Relaxed structures: BiSb3Se6

In a sheet of BiSb3Se6, one Sb atom in 6 (site 1 of 3) was replaced by Ti, Cd or Sn. All runs used one cell of 20 atoms, in which the atoms and the in-plane lattice relaxed.

A sheet of BiSb3Se6, relaxed in r2SCAN (VASP):
20
Lattice="4.0545 7.0997 0 -8.109 0 0 0 0 19.9411" pbc="T T F"
Se -4.054 2.477 6.514
Se 0 2.477 6.514
Se -2.027 5.836 6.511
Se 2.027 5.836 6.511
Sb -4.054 4.7 7.982
Sb 0 4.7 7.982
Bi -6.082 1.219 8.169
Bi -2.027 1.219 8.169
Se -4.054 0.052 10.046
Se 0 0.052 10.046
Se -6.082 3.519 9.993
Se -2.027 3.519 9.993
Sb -4.054 2.306 11.774
Sb 0 2.306 11.774
Sb -2.027 5.917 12.043
Sb 2.027 5.917 12.043
Se -6.082 1.148 13.394
Se -2.027 1.148 13.394
Se -4.054 4.773 13.481
Se 0 4.773 13.481

A sheet of BiSb3Se6, relaxed in PBEsol (GPAW):
20
Lattice="4.0152 6.9655 0 -8.0305 0 0 0 0 19.9411" pbc="T T F"
Se -4.015 2.41 6.522
Se 0 2.41 6.522
Se -2.008 5.723 6.546
Se 2.008 5.723 6.546
Bi -6.023 1.172 8.134
Bi -2.008 1.172 8.134
Sb -4.015 4.625 8.09
Sb 0 4.625 8.09
Se -2.008 3.493 10.008
Se 2.008 3.493 10.008
Se -4.015 6.959 10.036
Se 0 6.959 10.036
Sb -4.015 2.313 11.829
Sb 0 2.313 11.829
Sb -2.008 5.811 11.92
Sb 2.008 5.811 11.92
Se -6.023 1.16 13.399
Se -2.008 1.16 13.399
Se -4.015 4.646 13.424
Se 0 4.646 13.424

Ti substituting for Sb (site 1 of 3) in a sheet of BiSb3Se6, 1 in 6, spin-polarized, relaxed in r2SCAN (VASP):
20
Lattice="4.0553 7.0014 0 -8.1106 0 0 0 0 19.9411" pbc="T T F"
Se -4.055 2.398 6.52
Se 0 2.435 6.549
Se -2.064 5.762 6.546
Se 2.064 5.762 6.546
Sb -4.055 4.659 7.911
Bi -6.101 1.184 8.182
Bi -2.01 1.184 8.182
Sb 0 4.599 8.178
Se -4.055 0.025 10.047
Se -1.861 3.442 10.104
Se 1.861 3.442 10.104
Se 0 0.163 10.161
Ti 0 2.333 11.646
Sb -4.055 2.268 11.902
Sb -2.032 5.837 11.987
Sb 2.032 5.837 11.987
Se -6.195 1.241 13.26
Se -1.915 1.241 13.26
Se 0 4.496 13.269
Se -4.055 4.705 13.475

Ti substituting for Sb (site 1 of 3) in a sheet of BiSb3Se6, 1 in 6, spin-polarized, relaxed in PBEsol (GPAW):
20
Lattice="4.0117 6.9516 0 -8.0233 0 0 0 0 19.9411" pbc="T T F"
Se -4.012 2.412 6.573
Se 0 2.413 6.564
Se -2.035 5.696 6.618
Se 2.035 5.696 6.618
Sb -4.012 4.615 8.061
Bi -6.034 1.173 8.184
Bi -1.989 1.173 8.184
Sb 0 4.597 8.191
Se 0 6.94 10.036
Se -1.854 3.417 10.136
Se 1.854 3.417 10.136
Se 0 0.155 10.162
Ti 0 2.323 11.642
Sb -4.012 2.291 11.865
Sb -2.002 5.796 11.925
Sb 2.002 5.796 11.925
Se -6.203 1.279 13.193
Se -1.82 1.279 13.193
Se 0 4.415 13.21
Se -4.012 4.634 13.4

Cd substituting for Sb (site 1 of 3) in a sheet of BiSb3Se6, 1 in 6, relaxed in r2SCAN (VASP):
20
Lattice="4.0372 7.0629 0 -8.0744 0 0 0 0 19.9411" pbc="T T F"
Se 0 2.486 6.506
Se -4.037 2.516 6.557
Se -2.077 5.776 6.57
Se 2.077 5.776 6.57
Bi -6.07 1.204 8.127
Bi -2.004 1.204 8.127
Sb -4.037 4.7 8.126
Sb 0 4.654 8.088
Se 0 0.074 10.021
Se -1.945 3.5 9.956
Se 1.945 3.5 9.956
Se -4.037 0.038 10.051
Sb -4.037 2.242 11.859
Cd 0 2.36 11.893
Sb -2.026 5.887 11.957
Sb 2.026 5.887 11.957
Se -6.022 1.129 13.334
Se -2.052 1.129 13.334
Se 0 4.737 13.357
Se -4.037 4.768 13.472

Cd substituting for Sb (site 1 of 3) in a sheet of BiSb3Se6, 1 in 6, relaxed in PBEsol (GPAW):
20
Lattice="3.9906 6.9516 0 -7.9813 0 0 0 0 19.9411" pbc="T T F"
Se 0 2.432 6.492
Se -3.991 2.485 6.558
Se -2.054 5.673 6.589
Se 2.054 5.673 6.589
Bi -6.001 1.18 8.104
Bi -1.98 1.18 8.104
Sb 0 4.6 8.131
Sb -3.991 4.629 8.216
Se 0 0.073 10.032
Se -1.92 3.445 9.993
Se 1.92 3.445 9.993
Se 0 6.946 10.026
Sb -3.991 2.266 11.855
Cd 0 2.324 11.947
Sb -1.984 5.802 11.884
Sb 1.984 5.802 11.884
Se -5.954 1.125 13.329
Se -2.027 1.125 13.329
Se 0 4.676 13.34
Se -3.991 4.636 13.422

Sn substituting for Sb (site 1 of 3) in a sheet of BiSb3Se6, 1 in 6, spin-polarized, relaxed in r2SCAN (VASP):
20
Lattice="4.0624 7.0802 0 -8.1248 0 0 0 0 19.9411" pbc="T T F"
Se -4.062 2.444 6.525
Se 0 2.46 6.517
Se -2.024 5.814 6.524
Se 2.024 5.814 6.524
Sb -4.062 4.691 7.978
Sb 0 4.672 8.008
Bi -6.096 1.202 8.172
Bi -2.029 1.202 8.172
Se -4.062 0.048 10.045
Se -2.01 3.506 10.011
Se 2.01 3.506 10.011
Se 0 0.051 10.056
Sb -4.062 2.298 11.8
Sn 0 2.353 11.779
Sb -2.045 5.914 12.016
Sb 2.045 5.914 12.016
Se -6.088 1.16 13.377
Se -2.037 1.16 13.377
Se 0 4.735 13.434
Se -4.062 4.776 13.477

Sn substituting for Sb (site 1 of 3) in a sheet of BiSb3Se6, 1 in 6, spin-polarized, relaxed in PBEsol (GPAW):
20
Lattice="4.0206 6.9601 0 -8.0412 0 0 0 0 19.9411" pbc="T T F"
Se -4.021 2.392 6.53
Se 0 2.405 6.52
Se -1.996 5.714 6.558
Se 1.996 5.714 6.558
Bi -6.034 1.167 8.139
Bi -2.007 1.167 8.139
Sb -4.021 4.621 8.073
Sb 0 4.61 8.108
Se 0 0.012 10.05
Se -1.998 3.481 10.019
Se 1.998 3.481 10.019
Se 0 6.954 10.029
Sb -4.021 2.308 11.839
Sn 0 2.325 11.807
Sb -2.009 5.812 11.923
Sb 2.009 5.812 11.923
Se -6.028 1.163 13.376
Se -2.013 1.163 13.376
Se -4.021 4.649 13.428
Se 0 4.651 13.403
